Relaxed structures: CaLa4Te5

One point defect at a time was put into CaLa4Te5: La-on-Ca antisite; La-on-Te antisite (next to 4 Ca and 2 La); La vacancy (site 1 of 2). The perfect cell has 50 atoms. Its lattice was held, and the atoms relaxed.

CaLa4Te5 (I4/mmm), relaxed in PBEsol:
{"group": "I4/mmm", "cell": {"a": 4.502, "c": 31.909}, "sites": [["Ca", "2a", 0, 0, 0], ["La", "4e", 0, 0, 0.1991], ["La", "4e", 0, 0, 0.3987], ["Te", "2b", 0, 0, 0.5], ["Te", "4e", 0, 0, 0.0975], ["Te", "4e", 0, 0, 0.2991]]}

A neutral La-on-Ca antisite in CaLa4Te5 (I4/mmm), 50-atom cell, relaxed in r2SCAN:
{"group": "I4/m", "cell": {"a": 10.224, "c": 32.442}, "sites": [["Ca", "8h", 0.1011, 0.2985, 0.5], ["La", "2a", 0, 0, 0], ["La", "4e", 0, 0, 0.1992], ["La", "4e", 0, 0, 0.3984], ["La", "16i", 0.0993, 0.2976, 0.101], ["La", "16i", 0.1001, 0.2994, 0.3007], ["Te", "2b", 0, 0, 0.5], ["Te", "4e", 0, 0, 0.0994], ["Te", "4e", 0, 0, 0.2992], ["Te", "8h", 0.1011, 0.305, 0], ["Te", "16i", 0.0992, 0.3, 0.4025], ["Te", "16i", 0.0998, 0.3005, 0.2006]]}

A neutral La-on-Ca antisite in CaLa4Te5 (I4/mmm), 50-atom cell, relaxed in PBEsol:
{"group": "I4/m", "cell": {"a": 10.066, "c": 31.909}, "sites": [["Ca", "8h", 0.1015, 0.2985, 0.5], ["La", "2a", 0, 0, 0], ["La", "4e", 0, 0, 0.1994], ["La", "4e", 0, 0, 0.3987], ["La", "16i", 0.0995, 0.2982, 0.1009], ["La", "16i", 0.1001, 0.2996, 0.3008], ["Te", "2b", 0, 0, 0.5], ["Te", "4e", 0, 0, 0.0995], ["Te", "4e", 0, 0, 0.2993], ["Te", "8h", 0.1009, 0.3051, 0], ["Te", "16i", 0.0993, 0.3, 0.4024], ["Te", "16i", 0.0998, 0.3004, 0.2007]]}

A neutral La-on-Te antisite (next to 4 Ca and 2 La) in CaLa4Te5 (I4/mmm), 50-atom cell, relaxed in r2SCAN:
50
Lattice="-4.5721 -9.1443 0 9.1443 -4.5721 0 -2.2861 6.8582 16.2209" pbc="T T T"
Ca 0.002 -9.179 0.015
Ca 4.619 -4.646 0.039
Ca 4.674 -9.11 0.053
La -1.316 -2.282 0.92
Te -0.107 -4.527 3.025
Te -0.111 -0.017 3.015
Te -0.089 -9.16 3.159
Te 4.414 -9.205 3.202
Te 4.392 -4.548 3.188
La 6.747 -2.344 3.245
La 2.159 -6.872 3.299
La -2.354 -6.841 3.286
La 2.174 -2.254 3.305
La 6.635 -6.862 3.492
La -0.076 -4.582 6.374
La -0.07 0.006 6.38
La 4.491 0.009 6.448
La 4.492 -9.142 6.452
Te -2.368 -6.855 6.51
Te 2.206 -6.858 6.503
La 4.487 -4.575 6.45
Te 2.209 -2.288 6.521
Te 6.776 -2.285 6.474
Te -2.358 -2.284 6.653
Te -0.03 0.002 9.645
La 2.259 -6.845 9.737
Te -4.605 -4.567 9.701
Te -0.033 -4.567 9.651
Te 4.54 -4.567 9.678
La 6.826 -2.293 9.728
Te 4.544 0.004 9.738
La 2.25 -2.275 9.769
La 2.254 2.292 9.769
La -2.319 -2.286 9.871
La -4.559 -4.555 12.927
La -0.008 -4.545 12.893
La -4.534 0.002 12.88
La 0.009 -0.028 12.874
Te 2.294 -6.825 12.993
La 4.599 0.009 12.993
Te -2.252 2.287 12.972
Te -2.278 -2.286 13.116
Te 2.317 -2.289 13.066
Te 2.288 2.281 13.072
Ca 2.565 -6.421 16.031
Ca -1.888 1.964 16.008
Te 0.008 -4.56 16.191
Te 0.131 -0.171 16.21
Te -4.391 0.169 16.2
Te -0.1 4.593 16.218

A neutral La-on-Te antisite (next to 4 Ca and 2 La) in CaLa4Te5 (I4/mmm), 50-atom cell, relaxed in PBEsol:
50
Lattice="-4.5019 -9.0037 0 9.0037 -4.5019 0 -2.2509 6.7528 15.9546" pbc="T T T"
Ca -0.005 -9.029 0.03
Ca 4.579 -9.04 0.033
Ca 4.496 -4.505 0.018
Te 2.118 -2.213 0.007
La -1.313 -2.252 0.865
Te -0.124 -4.452 2.96
Te -0.121 -0.041 2.954
Te -0.087 -9.019 3.119
Te 4.36 -9.043 3.131
Te 4.349 -4.487 3.116
La 2.131 -6.758 3.231
La -2.333 -6.744 3.226
La 6.655 -2.3 3.19
La 2.143 -2.234 3.248
La 6.556 -6.758 3.503
La 4.434 -8.993 6.328
La -0.075 -4.503 6.253
La 4.432 -4.512 6.323
La -0.071 -0.001 6.256
La 4.425 0.004 6.346
Te -2.329 -6.753 6.408
Te 2.172 -6.751 6.396
Te 2.184 -2.259 6.422
Te 6.682 -2.246 6.374
Te -2.313 -2.249 6.593
Te -4.533 -4.495 9.536
Te -0.034 -4.497 9.48
Te 4.473 -4.499 9.513
Te -0.031 0.001 9.478
La 2.222 -6.741 9.584
La 6.722 -2.253 9.575
La 2.218 -2.243 9.618
Te 4.474 0.004 9.57
La 2.219 2.255 9.617
La -2.281 -2.252 9.738
La -4.498 -4.487 12.724
La -0.007 -4.479 12.683
La -4.473 0.001 12.684
La 0.007 -0.021 12.672
La 4.52 0.008 12.745
Te 2.253 -6.726 12.786
Te -2.227 2.253 12.765
Te -2.245 -2.251 12.921
Te 2.277 -2.253 12.852
Te 2.251 2.249 12.855
Ca 2.534 -6.301 15.778
Ca -1.826 1.918 15.753
Te -0.006 -4.49 15.923
Te 0.166 -0.186 15.942
Te -4.3 0.182 15.94

A neutral La vacancy (site 1 of 2) in CaLa4Te5 (I4/mmm), 50-atom cell, relaxed in r2SCAN:
{"group": "I4", "cell": {"a": 10.224, "c": 32.442}, "sites": [["Ca", "2a", 0, 0, 0.8007], ["Ca", "8c", 0.1003, 0.2999, 0.3001], ["La", "2a", 0, 0, 0.1986], ["La", "2a", 0, 0, 0.402], ["La", "2a", 0, 0, 0.6004], ["La", "8c", 0.1002, 0.2995, 0.9019], ["La", "8c", 0.1008, 0.3008, 0.4997], ["La", "8c", 0.1009, 0.2996, 0.1], ["La", "8c", 0.101, 0.3001, 0.6984], ["Te", "2a", 0, 0, 0.0978], ["Te", "2a", 0, 0, 0.3002], ["Te", "2a", 0, 0, 0.501], ["Te", "2a", 0, 0, 0.7027], ["Te", "2a", 0, 0, 0.8984], ["Te", "8c", 0.0978, 0.2943, 0.0004], ["Te", "8c", 0.0998, 0.3, 0.2023], ["Te", "8c", 0.0999, 0.3005, 0.3979], ["Te", "8c", 0.0999, 0.3007, 0.5992], ["Te", "8c", 0.1001, 0.3003, 0.8001]]}

A neutral La vacancy (site 1 of 2) in CaLa4Te5 (I4/mmm), 50-atom cell, relaxed in PBEsol:
{"group": "I4", "cell": {"a": 10.066, "c": 31.909}, "sites": [["Ca", "2a", 0, 0, 0.8014], ["Ca", "8c", 0.1002, 0.2997, 0.3], ["La", "2a", 0, 0, 0.198], ["La", "2a", 0, 0, 0.4016], ["La", "2a", 0, 0, 0.6007], ["La", "8c", 0.0989, 0.3016, 0.4995], ["La", "8c", 0.1003, 0.2996, 0.9017], ["La", "8c", 0.1007, 0.2993, 0.1002], ["La", "8c", 0.1008, 0.2999, 0.6986], ["Te", "2a", 0, 0, 0.0962], ["Te", "2a", 0, 0, 0.2998], ["Te", "2a", 0, 0, 0.501], ["Te", "2a", 0, 0, 0.703], ["Te", "2a", 0, 0, 0.9], ["Te", "8c", 0.0975, 0.2905, 0.0005], ["Te", "8c", 0.0997, 0.3007, 0.5991], ["Te", "8c", 0.0997, 0.3, 0.2022], ["Te", "8c", 0.0999, 0.3004, 0.3979], ["Te", "8c", 0.0999, 0.3002, 0.8001]]}
